Relaxed structures: HfTi3Al2

In HfTi3Al2, one Hf atom in 6 was replaced by V, Nb or Ta. All runs used one cell of 36 atoms, in which the atoms and the lattice relaxed.

V substituting for Hf in HfTi3Al2 (P-3m1), 1 in 6, relaxed in r2SCAN:
{"group": "P-31m", "cell": {"a": 7.944, "c": 11.217}, "sites": [["Al", "6k", 0, 0.3335, 0.3722], ["Al", "6k", 0, 0.3346, 0.8748], ["Hf", "1b", 0, 0, 0.5], ["Hf", "2c", "1/3", "2/3", 0], ["Hf", "2d", "1/3", "2/3", 0.5], ["Ti", "2e", 0, 0, 0.2454], ["Ti", "4h", "1/3", "2/3", 0.2481], ["Ti", "6k", 0, 0.3261, 0.1237], ["Ti", "6k", 0, 0.3327, 0.6291], ["V", "1a", 0, 0, 0]]}

V substituting for Hf in HfTi3Al2 (P-3m1), 1 in 6, relaxed in PBEsol:
{"group": "P-31m", "cell": {"a": 7.904, "c": 11.073}, "sites": [["Al", "6k", 0, 0.332, 0.875], ["Al", "6k", 0, 0.3336, 0.372], ["Hf", "1b", 0, 0, 0.5], ["Hf", "2c", "1/3", "2/3", 0], ["Hf", "2d", "1/3", "2/3", 0.5], ["Ti", "2e", 0, 0, 0.2426], ["Ti", "4h", "1/3", "2/3", 0.2485], ["Ti", "6k", 0, 0.3293, 0.1238], ["Ti", "6k", 0, 0.3325, 0.6289], ["V", "1a", 0, 0, 0]]}

Nb substituting for Hf in HfTi3Al2 (P-3m1), 1 in 6, relaxed in r2SCAN:
{"group": "P-31m", "cell": {"a": 7.959, "c": 11.253}, "sites": [["Al", "6k", 0, 0.3332, 0.3731], ["Al", "6k", 0, 0.3346, 0.874], ["Hf", "1b", 0, 0, 0.5], ["Hf", "2c", "1/3", "2/3", 0], ["Hf", "2d", "1/3", "2/3", 0.5], ["Nb", "1a", 0, 0, 0], ["Ti", "2e", 0, 0, 0.2475], ["Ti", "4h", "1/3", "2/3", 0.2487], ["Ti", "6k", 0, 0.3288, 0.1255], ["Ti", "6k", 0, 0.3333, 0.6289]]}

Nb substituting for Hf in HfTi3Al2 (P-3m1), 1 in 6, relaxed in PBEsol:
{"group": "P-31m", "cell": {"a": 7.918, "c": 11.115}, "sites": [["Al", "6k", 0, 0.3333, 0.3727], ["Al", "6k", 0, 0.3334, 0.8738], ["Hf", "1b", 0, 0, 0.5], ["Hf", "2c", "1/3", "2/3", 0], ["Hf", "2d", "1/3", "2/3", 0.5], ["Nb", "1a", 0, 0, 0], ["Ti", "2e", 0, 0, 0.246], ["Ti", "4h", "1/3", "2/3", 0.2489], ["Ti", "6k", 0, 0.3303, 0.1251], ["Ti", "6k", 0, 0.3332, 0.6284]]}

Ta substituting for Hf in HfTi3Al2 (P-3m1), 1 in 6, relaxed in r2SCAN:
{"group": "P-31m", "cell": {"a": 7.954, "c": 11.256}, "sites": [["Al", "6k", 0, 0.3331, 0.3731], ["Al", "6k", 0, 0.3334, 0.8744], ["Hf", "1b", 0, 0, 0.5], ["Hf", "2c", "1/3", "2/3", 0], ["Hf", "2d", "1/3", "2/3", 0.5], ["Ta", "1a", 0, 0, 0], ["Ti", "2e", 0, 0, 0.2476], ["Ti", "4h", "1/3", "2/3", 0.2485], ["Ti", "6k", 0, 0.3294, 0.1256], ["Ti", "6k", 0, 0.3334, 0.629]]}

Ta substituting for Hf in HfTi3Al2 (P-3m1), 1 in 6, relaxed in PBEsol:
{"group": "P-31m", "cell": {"a": 7.913, "c": 11.122}, "sites": [["Al", "6k", 0, 0.3327, 0.8739], ["Al", "6k", 0, 0.3332, 0.3727], ["Hf", "1b", 0, 0, 0.5], ["Hf", "2c", "1/3", "2/3", 0], ["Hf", "2d", "1/3", "2/3", 0.5], ["Ta", "1a", 0, 0, 0], ["Ti", "2e", 0, 0, 0.2466], ["Ti", "4h", "1/3", "2/3", 0.2488], ["Ti", "6k", 0, 0.3305, 0.1251], ["Ti", "6k", 0, 0.3333, 0.6284]]}
